Relaxed structures: Ru7Rh5

The amount of Fe in Ru7Rh5 was varied, by putting it in place of one Rh atom (site 4 of 5) in cells of 36 and 12 atoms. In each cell the atoms and the lattice relaxed.

Ru7Rh5 (P3m1), relaxed in r2SCAN:
{"group": "P3m1", "cell": {"a": 2.707, "c": 25.693}, "sites": [["Rh", "1a", 0, 0, 0.2918], ["Rh", "1a", 0, 0, 0.4582], ["Rh", "1a", 0, 0, 0.625], ["Rh", "1a", 0, 0, 0.9599], ["Rh", "1c", "2/3", "1/3", 0.8735], ["Ru", "1a", 0, 0, 0.125], ["Ru", "1a", 0, 0, 0.7905], ["Ru", "1c", "2/3", "1/3", 0.0435], ["Ru", "1c", "2/3", "1/3", 0.2067], ["Ru", "1c", "2/3", "1/3", 0.375], ["Ru", "1c", "2/3", "1/3", 0.5413], ["Ru", "1c", "2/3", "1/3", 0.7098]]}

Ru7Rh5 (P3m1), relaxed in PBEsol:
{"group": "P3m1", "cell": {"a": 2.694, "c": 25.59}, "sites": [["Rh", "1a", 0, 0, 0.2918], ["Rh", "1a", 0, 0, 0.4582], ["Rh", "1a", 0, 0, 0.625], ["Rh", "1a", 0, 0, 0.9597], ["Rh", "1c", "2/3", "1/3", 0.8736], ["Ru", "1a", 0, 0, 0.125], ["Ru", "1a", 0, 0, 0.7906], ["Ru", "1c", "2/3", "1/3", 0.0433], ["Ru", "1c", "2/3", "1/3", 0.2068], ["Ru", "1c", "2/3", "1/3", 0.375], ["Ru", "1c", "2/3", "1/3", 0.5414], ["Ru", "1c", "2/3", "1/3", 0.7097]]}

Fe substituting for Rh (site 4 of 5) in Ru7Rh5 (P3m1), 6.67% Fe, spin-polarized, relaxed in r2SCAN:
{"group": "P31m", "cell": {"a": 4.684, "c": 25.687}, "sites": [["Fe", "1a", 0, 0, 0.126], ["Rh", "2b", "1/3", "2/3", 0.1263], ["Rh", "3c", 0, 0.332, 0.0412], ["Rh", "3c", 0, 0.3331, 0.5417], ["Rh", "3c", 0, 0.3333, 0.3747], ["Rh", "3c", 0, 0.3334, 0.7084], ["Ru", "1a", 0, 0, 0.2892], ["Ru", "1a", 0, 0, 0.4584], ["Ru", "1a", 0, 0, 0.625], ["Ru", "1a", 0, 0, 0.7936], ["Ru", "1a", 0, 0, 0.9573], ["Ru", "2b", "1/3", "2/3", 0.29], ["Ru", "2b", "1/3", "2/3", 0.4582], ["Ru", "2b", "1/3", "2/3", 0.625], ["Ru", "2b", "1/3", "2/3", 0.7936], ["Ru", "2b", "1/3", "2/3", 0.9568], ["Ru", "3c", 0, 0.3317, 0.2089], ["Ru", "3c", 0, 0.3335, 0.8753]]}

Fe substituting for Rh (site 4 of 5) in Ru7Rh5 (P3m1), 6.67% Fe, spin-polarized, relaxed in PBEsol:
{"group": "P31m", "cell": {"a": 4.658, "c": 25.562}, "sites": [["Fe", "1a", 0, 0, 0.8733], ["Rh", "2b", "1/3", "2/3", 0.8738], ["Rh", "3c", 0, 0.3305, 0.9582], ["Rh", "3c", 0, 0.3332, 0.4585], ["Rh", "3c", 0, 0.3333, 0.2915], ["Rh", "3c", 0, 0.3334, 0.6257], ["Ru", "1a", 0, 0, 0.0423], ["Ru", "1a", 0, 0, 0.2063], ["Ru", "1a", 0, 0, 0.375], ["Ru", "1a", 0, 0, 0.5419], ["Ru", "1a", 0, 0, 0.7108], ["Ru", "2b", "1/3", "2/3", 0.0424], ["Ru", "2b", "1/3", "2/3", 0.2063], ["Ru", "2b", "1/3", "2/3", 0.375], ["Ru", "2b", "1/3", "2/3", 0.542], ["Ru", "2b", "1/3", "2/3", 0.7106], ["Ru", "3c", 0, 0.3303, 0.7919], ["Ru", "3c", 0, 0.3334, 0.1243]]}

Fe substituting for Rh (site 4 of 5) in Ru7Rh5 (P3m1), 20% Fe, spin-polarized, relaxed in r2SCAN:
12
Lattice="2.7014 0 0 -1.3507 2.3395 0 0 0 25.6283" pbc="T T T"
Ru 1.351 0.78 1.082
Ru 0 0 3.172
Ru 1.351 0.78 5.271
Rh 0 0 7.464
Ru 1.351 0.78 9.61
Rh 0 0 11.751
Ru 1.351 0.78 13.893
Rh 0 0 16.042
Ru 1.351 0.78 18.227
Ru 0 0 20.301
Fe 1.351 0.78 22.431
Rh 0 0 24.526

Fe substituting for Rh (site 4 of 5) in Ru7Rh5 (P3m1), 20% Fe, spin-polarized, relaxed in PBEsol:
12
Lattice="2.6838 0 0 -1.3419 2.3242 0 0 0 25.3622" pbc="T T T"
Ru 1.342 0.775 1.003
Ru 0 0 3.098
Ru 1.342 0.775 5.194
Rh 0 0 7.372
Ru 1.342 0.775 9.509
Rh 0 0 11.646
Ru 1.342 0.775 13.78
Rh 0 0 15.921
Ru 1.342 0.775 18.093
Ru 0 0 20.192
Fe 1.342 0.775 22.168
Rh 0 0 24.196
